Relaxed structures: TiNb

Films of TiNb with (110) faces were cut to different thicknesses. Each has the bulk's composition, and bare surfaces. Indices refer to the conventional cell of the ordered crystal (I4/mmm). On the cubic axes of the simpler crystal in which Ti and Nb aren't told apart, (110) is of the type {100}. The in-plane lattice was held at the bulk's, and all atoms relaxed.

TiNb (I4/mmm), relaxed in r2SCAN+SOC:
{"group": "I4/mmm", "cell": {"a": 4.653, "c": 12.972}, "sites": [["Nb", "4c", 0, 0.5, 0], ["Nb", "4e", 0, 0, 0.3759], ["Ti", "4d", 0, 0.5, 0.25], ["Ti", "4e", 0, 0, 0.1196]]}

The (110) surface of TiNb (I4/mmm), 4.9 Å film, relaxed in r2SCAN:
12
Lattice="7.2692 0.0146 0 -2.9902 5.8618 0 0 0 16.2602" pbc="T T F"
Ti 3.635 0.007 6.651
Nb -0.728 1.427 6.677
Ti 2.139 2.938 6.651
Nb -2.262 4.434 6.677
Nb 1.472 0.751 8.13
Ti 4.388 2.238 8.13
Ti -0.109 3.638 8.13
Nb 2.807 5.126 8.13
Ti 3.635 0.007 9.609
Nb -0.728 1.427 9.583
Ti 2.139 2.938 9.609
Nb -2.262 4.434 9.583

The (110) surface of TiNb (I4/mmm), 4.9 Å film, relaxed in PBEsol:
12
Lattice="7.1994 0.0211 0 -2.9562 5.795 0 0 0 16.2602" pbc="T T F"
Ti 3.6 0.011 6.657
Nb -0.724 1.42 6.684
Ti 2.122 2.908 6.657
Nb -2.232 4.375 6.684
Nb 1.458 0.744 8.13
Ti 4.338 2.213 8.13
Ti -0.094 3.603 8.13
Nb 2.785 5.072 8.13
Ti 3.6 0.011 9.603
Nb -0.724 1.42 9.576
Ti 2.122 2.908 9.603
Nb -2.232 4.375 9.576

The (110) surface of TiNb (I4/mmm), 4.9 Å film, relaxed in r2SCAN+SOC:
12
Lattice="7.2714 0.0154 0 -2.9904 5.8622 0 0 0 16.2602" pbc="T T F"
Ti 3.636 0.008 6.65
Nb -0.728 1.427 6.677
Ti 2.14 2.939 6.65
Nb -2.262 4.435 6.677
Nb 1.472 0.751 8.13
Ti 4.39 2.239 8.13
Ti -0.109 3.638 8.13
Nb 2.809 5.127 8.13
Ti 3.636 0.008 9.61
Nb -0.728 1.427 9.583
Ti 2.14 2.939 9.61
Nb -2.262 4.435 9.583

The (110) surface of TiNb (I4/mmm), 8.2 Å film, relaxed in r2SCAN:
20
Lattice="7.2692 0.0146 0 -2.9902 5.8618 0 0 0 19.5203" pbc="T T F"
Ti 3.635 0.007 6.589
Nb -0.719 1.409 6.627
Ti 2.139 2.938 6.589
Nb -2.271 4.453 6.627
Nb 1.476 0.753 8.075
Ti 4.409 2.249 8.097
Ti -0.13 3.627 8.097
Nb 2.803 5.123 8.075
Ti 3.635 0.007 9.76
Nb -0.748 1.465 9.76
Ti 2.139 2.938 9.76
Nb -2.243 4.396 9.76
Ti 1.365 0.696 11.424
Nb 4.298 2.192 11.446
Nb -0.019 3.684 11.446
Ti 2.914 5.18 11.424
Ti 3.635 0.007 12.931
Nb -0.776 1.522 12.893
Ti 2.139 2.938 12.931
Nb -2.214 4.34 12.893

The (110) surface of TiNb (I4/mmm), 8.2 Å film, relaxed in PBEsol:
20
Lattice="7.1994 0.0211 0 -2.9562 5.795 0 0 0 19.5203" pbc="T T F"
Ti 3.6 0.011 6.606
Ti 2.122 2.908 6.606
Nb -0.718 1.407 6.66
Nb -2.238 4.388 6.66
Nb 1.465 0.747 8.09
Ti 4.356 2.222 8.117
Ti -0.112 3.594 8.117
Nb 2.779 5.069 8.09
Ti 3.6 0.011 9.76
Nb -0.739 1.449 9.76
Ti 2.122 2.908 9.76
Nb -2.217 4.346 9.76
Ti 1.366 0.697 11.403
Nb 4.257 2.171 11.43
Nb -0.013 3.645 11.43
Ti 2.878 5.119 11.403
Ti 3.6 0.011 12.914
Nb -0.76 1.49 12.86
Ti 2.122 2.908 12.914
Nb -2.196 4.305 12.86

The (110) surface of TiNb (I4/mmm), 8.2 Å film, relaxed in r2SCAN+SOC:
20
Lattice="7.2714 0.0154 0 -2.9904 5.8622 0 0 0 19.5203" pbc="T T F"
Ti 3.636 0.008 6.59
Nb -0.718 1.408 6.627
Ti 2.14 2.939 6.59
Nb -2.272 4.454 6.627
Nb 1.477 0.753 8.077
Ti 4.411 2.25 8.096
Ti -0.13 3.628 8.096
Nb 2.804 5.124 8.077
Ti 3.636 0.008 9.76
Nb -0.748 1.466 9.76
Ti 2.14 2.939 9.76
Nb -2.243 4.397 9.76
Ti 1.365 0.696 11.424
Nb 4.299 2.193 11.444
Nb -0.019 3.684 11.444
Ti 2.916 5.181 11.424
Ti 3.636 0.008 12.931
Nb -0.777 1.523 12.894
Ti 2.14 2.939 12.931
Nb -2.213 4.339 12.894

The (110) surface of TiNb (I4/mmm), 11.4 Å film, relaxed in r2SCAN:
28
Lattice="7.2692 0.0146 0 -2.9902 5.8618 0 0 0 22.7805" pbc="T T F"
Ti 3.635 0.007 6.605
Nb -0.704 1.38 6.595
Ti 2.139 2.938 6.605
Nb -2.286 4.482 6.595
Nb 1.462 0.746 8.072
Ti 4.423 2.256 8.075
Ti -0.144 3.62 8.075
Nb 2.817 5.131 8.072
Ti 3.635 0.007 9.691
Nb -0.754 1.477 9.719
Ti 2.139 2.938 9.691
Nb -2.237 4.384 9.719
Ti 1.415 0.722 11.39
Nb 4.306 2.197 11.39
Nb -0.027 3.68 11.39
Ti 2.864 5.155 11.39
Ti 3.635 0.007 13.09
Nb -0.754 1.477 13.061
Ti 2.139 2.938 13.09
Nb -2.237 4.384 13.061
Nb 1.462 0.746 14.708
Ti 4.423 2.256 14.706
Ti -0.144 3.62 14.706
Nb 2.817 5.131 14.708
Ti 3.635 0.007 16.175
Nb -0.704 1.38 16.185
Ti 2.139 2.938 16.175
Nb -2.286 4.482 16.185

The (110) surface of TiNb (I4/mmm), 11.4 Å film, relaxed in PBEsol:
28
Lattice="7.1994 0.0211 0 -2.9562 5.795 0 0 0 22.7805" pbc="T T F"
Ti 3.6 0.011 6.645
Ti 2.122 2.908 6.645
Nb -0.706 1.385 6.654
Nb -2.25 4.41 6.654
Nb 1.451 0.74 8.11
Ti 4.362 2.225 8.121
Ti -0.119 3.591 8.121
Nb 2.792 5.076 8.11
Ti 3.6 0.011 9.722
Nb -0.744 1.458 9.74
Ti 2.122 2.908 9.722
Nb -2.212 4.337 9.74
Ti 1.392 0.71 11.39
Nb 4.259 2.173 11.39
Nb -0.016 3.643 11.39
Ti 2.851 5.106 11.39
Nb -0.744 1.458 13.04
Nb -2.212 4.337 13.04
Ti 3.6 0.011 13.059
Ti 2.122 2.908 13.059
Nb 1.451 0.74 14.671
Ti 4.362 2.225 14.66
Ti -0.119 3.591 14.66
Nb 2.792 5.076 14.671
Ti 3.6 0.011 16.135
Nb -0.706 1.385 16.126
Ti 2.122 2.908 16.135
Nb -2.25 4.41 16.126

The (110) surface of TiNb (I4/mmm), 11.4 Å film, relaxed in r2SCAN+SOC:
28
Lattice="7.2714 0.0154 0 -2.9904 5.8622 0 0 0 22.7805" pbc="T T F"
Ti 3.636 0.008 6.604
Nb -0.704 1.381 6.595
Ti 2.14 2.939 6.604
Nb -2.286 4.481 6.595
Nb 1.462 0.746 8.074
Ti 4.423 2.256 8.075
Ti -0.142 3.621 8.075
Nb 2.819 5.132 8.074
Ti 3.636 0.008 9.692
Nb -0.754 1.478 9.72
Ti 2.14 2.939 9.692
Nb -2.237 4.384 9.72
Ti 1.414 0.721 11.39
Nb 4.308 2.198 11.39
Nb -0.027 3.68 11.39
Ti 2.867 5.156 11.39
Ti 3.636 0.008 13.089
Nb -0.754 1.478 13.061
Ti 2.14 2.939 13.089
Nb -2.237 4.384 13.061
Nb 1.462 0.746 14.707
Ti 4.423 2.256 14.706
Ti -0.142 3.621 14.706
Nb 2.819 5.132 14.707
Ti 3.636 0.008 16.176
Nb -0.704 1.381 16.185
Ti 2.14 2.939 16.176
Nb -2.286 4.481 16.185

The (110) surface of TiNb (I4/mmm), 14.7 Å film, relaxed in r2SCAN:
36
Lattice="7.2692 0.0146 0 -2.9902 5.8618 0 0 0 26.0406" pbc="T T F"
Ti 3.635 0.007 6.582
Nb -0.708 1.388 6.594
Ti 2.139 2.938 6.582
Nb -2.282 4.474 6.594
Nb 1.468 0.749 8.061
Ti 4.413 2.251 8.057
Ti -0.134 3.625 8.057
Nb 2.811 5.127 8.061
Ti 3.635 0.007 9.712
Nb -0.755 1.481 9.695
Ti 2.139 2.938 9.712
Nb -2.235 4.381 9.695
Ti 1.373 0.7 11.389
Nb 4.328 2.208 11.388
Nb -0.049 3.669 11.388
Ti 2.906 5.176 11.389
Ti 3.635 0.007 13.02
Nb -0.748 1.465 13.02
Ti 2.139 2.938 13.02
Nb -2.243 4.396 13.02
Nb 1.446 0.738 14.653
Ti 4.401 2.245 14.652
Ti -0.122 3.631 14.652
Nb 2.833 5.139 14.653
Ti 3.635 0.007 16.328
Nb -0.74 1.45 16.346
Ti 2.139 2.938 16.328
Nb -2.251 4.412 16.346
Ti 1.361 0.694 17.984
Nb 4.306 2.197 17.979
Nb -0.027 3.68 17.979
Ti 2.918 5.182 17.984
Nb -0.787 1.543 19.447
Nb -2.203 4.319 19.447
Ti 3.635 0.007 19.458
Ti 2.139 2.938 19.458

The (110) surface of TiNb (I4/mmm), 14.7 Å film, relaxed in PBEsol:
36
Lattice="7.1994 0.0211 0 -2.9562 5.795 0 0 0 26.0406" pbc="T T F"
Ti 3.6 0.011 6.639
Ti 2.122 2.908 6.639
Nb -0.706 1.385 6.668
Nb -2.25 4.41 6.668
Nb 1.459 0.744 8.117
Ti 4.356 2.222 8.118
Ti -0.113 3.594 8.118
Nb 2.784 5.072 8.117
Nb -0.747 1.463 9.735
Nb -2.21 4.332 9.735
Ti 3.6 0.011 9.751
Ti 2.122 2.908 9.751
Ti 1.361 0.694 11.403
Nb 4.278 2.183 11.404
Nb -0.035 3.634 11.404
Ti 2.882 5.122 11.403
Ti 3.6 0.011 13.02
Nb -0.739 1.449 13.02
Ti 2.122 2.908 13.02
Nb -2.217 4.346 13.02
Nb 1.443 0.736 14.636
Ti 4.361 2.224 14.637
Ti -0.117 3.592 14.637
Nb 2.8 5.08 14.636
Ti 3.6 0.011 16.289
Nb -0.732 1.434 16.305
Ti 2.122 2.908 16.289
Nb -2.225 4.361 16.305
Ti 1.365 0.697 17.922
Nb 4.263 2.174 17.924
Nb -0.019 3.642 17.924
Ti 2.878 5.12 17.922
Ti 3.6 0.011 19.401
Nb -0.772 1.513 19.372
Ti 2.122 2.908 19.401
Nb -2.184 4.282 19.372

The (110) surface of TiNb (I4/mmm), 14.7 Å film, relaxed in r2SCAN+SOC:
36
Lattice="7.2714 0.0154 0 -2.9904 5.8622 0 0 0 26.0406" pbc="T T F"
Ti 3.636 0.008 6.584
Nb -0.706 1.385 6.594
Ti 2.14 2.939 6.584
Nb -2.284 4.477 6.594
Nb 1.469 0.749 8.064
Ti 4.415 2.252 8.058
Ti -0.134 3.625 8.058
Nb 2.812 5.128 8.064
Ti 3.636 0.008 9.714
Nb -0.755 1.481 9.696
Ti 2.14 2.939 9.714
Nb -2.235 4.382 9.696
Ti 1.375 0.701 11.389
Nb 4.331 2.209 11.388
Nb -0.05 3.668 11.388
Ti 2.906 5.176 11.389
Ti 3.636 0.008 13.02
Nb -0.748 1.466 13.02
Ti 2.14 2.939 13.02
Nb -2.243 4.397 13.02
Nb 1.445 0.737 14.652
Ti 4.401 2.245 14.652
Ti -0.12 3.632 14.652
Nb 2.836 5.14 14.652
Ti 3.636 0.008 16.327
Nb -0.74 1.45 16.344
Ti 2.14 2.939 16.327
Nb -2.251 4.412 16.344
Ti 1.361 0.694 17.982
Nb 4.308 2.197 17.976
Nb -0.027 3.68 17.976
Ti 2.92 5.183 17.982
Nb -0.789 1.546 19.446
Nb -2.202 4.316 19.446
Ti 3.636 0.008 19.456
Ti 2.14 2.939 19.456
